Relaxed structures: RbZnP

In RbZnP, one P atom in 12 was replaced by Ge, Se or Te. All runs used one cell of 36 atoms, in which the atoms and the lattice relaxed.

Ge substituting for P in RbZnP (P-6m2), 1 in 12, relaxed in r2SCAN:
{"group": "R32", "cell": {"a": 14.142, "c": 16.456}, "sites": [["Ge", "3b", 0, 0, 0.5], ["P", "6c", 0, 0, 0.1651], ["P", "9e", 0, 0.5003, 0.5], ["P", "18f", 0.0027, 0.5012, 0.8327], ["Rb", "9d", 0, 0.1668, 0], ["Rb", "9d", 0, 0.665, 0], ["Rb", "18f", 0.0003, 0.1682, 0.6667], ["Zn", "9e", 0, 0.3336, 0.5], ["Zn", "9e", 0, 0.8297, 0.5], ["Zn", "18f", 0.0008, 0.8346, 0.8337]]}

Ge substituting for P in RbZnP (P-6m2), 1 in 12, relaxed in PBEsol:
{"group": "R32", "cell": {"a": 14.064, "c": 16.223}, "sites": [["Ge", "3a", 0, 0, 0], ["P", "6c", 0, 0, 0.335], ["P", "9d", 0, 0.5003, 0], ["P", "18f", 0.0027, 0.5012, 0.3327], ["Rb", "9e", 0, 0.1668, 0.5], ["Rb", "9e", 0, 0.6652, 0.5], ["Rb", "18f", 0.0003, 0.168, 0.1666], ["Zn", "9d", 0, 0.3337, 0], ["Zn", "9d", 0, 0.8294, 0], ["Zn", "18f", 0.0008, 0.8346, 0.3337]]}

Ge substituting for P in RbZnP (P-6m2), 1 in 12, relaxed in r2SCAN+D3(BJ):
{"group": "R32", "cell": {"a": 14.071, "c": 16.263}, "sites": [["Ge", "3b", 0, 0, 0.5], ["P", "6c", 0, 0, 0.1652], ["P", "9e", 0, 0.5003, 0.5], ["P", "18f", 0.0027, 0.5012, 0.8327], ["Rb", "9d", 0, 0.1667, 0], ["Rb", "9d", 0, 0.665, 0], ["Rb", "18f", 0.0002, 0.1683, 0.6667], ["Zn", "9e", 0, 0.3336, 0.5], ["Zn", "9e", 0, 0.8298, 0.5], ["Zn", "18f", 0.0008, 0.8346, 0.8337]]}

Se substituting for P in RbZnP (P-6m2), 1 in 12, relaxed in r2SCAN:
{"group": "R32", "cell": {"a": 14.171, "c": 16.42}, "sites": [["P", "6c", 0, 0, 0.3312], ["P", "9d", 0, 0.5001, 0], ["P", "18f", 0.0025, 0.5, 0.334], ["Rb", "9e", 0, 0.1654, 0.5], ["Rb", "9e", 0, 0.6701, 0.5], ["Rb", "18f", 0, 0.1675, 0.1663], ["Se", "3a", 0, 0, 0], ["Zn", "9d", 0, 0.3347, 0], ["Zn", "9d", 0, 0.8191, 0], ["Zn", "18f", 0.0014, 0.8349, 0.3322]]}

Se substituting for P in RbZnP (P-6m2), 1 in 12, relaxed in PBEsol:
{"group": "R32", "cell": {"a": 14.09, "c": 16.186}, "sites": [["P", "6c", 0, 0, 0.1688], ["P", "9e", 0, 0.5002, 0.5], ["P", "18f", 0.0025, 0.4999, 0.834], ["Rb", "9d", 0, 0.1653, 0], ["Rb", "9d", 0, 0.6699, 0], ["Rb", "18f", 0, 0.1677, 0.6665], ["Se", "3b", 0, 0, 0.5], ["Zn", "9e", 0, 0.3347, 0.5], ["Zn", "9e", 0, 0.82, 0.5], ["Zn", "18f", 0.0013, 0.8347, 0.8323]]}

Se substituting for P in RbZnP (P-6m2), 1 in 12, relaxed in r2SCAN+D3(BJ):
{"group": "R32", "cell": {"a": 14.098, "c": 16.222}, "sites": [["P", "6c", 0, 0, 0.1688], ["P", "9e", 0, 0.5002, 0.5], ["P", "18f", 0.0024, 0.4999, 0.8341], ["Rb", "9d", 0, 0.1653, 0], ["Rb", "9d", 0, 0.6702, 0], ["Rb", "18f", 0, 0.1675, 0.3337], ["Se", "3b", 0, 0, 0.5], ["Zn", "9e", 0, 0.3347, 0.5], ["Zn", "9e", 0, 0.8196, 0.5], ["Zn", "18f", 0.0013, 0.8348, 0.8322]]}

Te substituting for P in RbZnP (P-6m2), 1 in 12, relaxed in r2SCAN:
{"group": "R32", "cell": {"a": 14.25, "c": 16.5}, "sites": [["P", "6c", 0, 0, 0.3312], ["P", "9d", 0, 0.4996, 0], ["P", "18f", 0.0057, 0.5019, 0.3336], ["Rb", "9e", 0, 0.1647, 0.5], ["Rb", "9e", 0, 0.6714, 0.5], ["Rb", "18f", 0.0001, 0.17, 0.832], ["Te", "3a", 0, 0, 0], ["Zn", "9d", 0, 0.3344, 0], ["Zn", "9d", 0, 0.8105, 0], ["Zn", "18f", 0.0028, 0.8367, 0.3322]]}

Te substituting for P in RbZnP (P-6m2), 1 in 12, relaxed in PBEsol:
{"group": "R32", "cell": {"a": 14.166, "c": 16.26}, "sites": [["P", "6c", 0, 0, 0.331], ["P", "9d", 0, 0.4998, 0], ["P", "18f", 0.0057, 0.5017, 0.3336], ["Rb", "9e", 0, 0.1646, 0.5], ["Rb", "9e", 0, 0.6714, 0.5], ["Rb", "18f", 0, 0.1699, 0.832], ["Te", "3a", 0, 0, 0], ["Zn", "9d", 0, 0.3344, 0], ["Zn", "9d", 0, 0.8112, 0], ["Zn", "18f", 0.0027, 0.8365, 0.3321]]}

Te substituting for P in RbZnP (P-6m2), 1 in 12, relaxed in r2SCAN+D3(BJ):
{"group": "R32", "cell": {"a": 14.176, "c": 16.298}, "sites": [["P", "6c", 0, 0, 0.1692], ["P", "9e", 0, 0.4998, 0.5], ["P", "18f", 0.0056, 0.5017, 0.8336], ["Rb", "9d", 0, 0.1644, 0], ["Rb", "9d", 0, 0.6714, 0], ["Rb", "18f", 0, 0.1702, 0.6679], ["Te", "3b", 0, 0, 0.5], ["Zn", "9e", 0, 0.3345, 0.5], ["Zn", "9e", 0, 0.811, 0.5], ["Zn", "18f", 0.0027, 0.8366, 0.832]]}
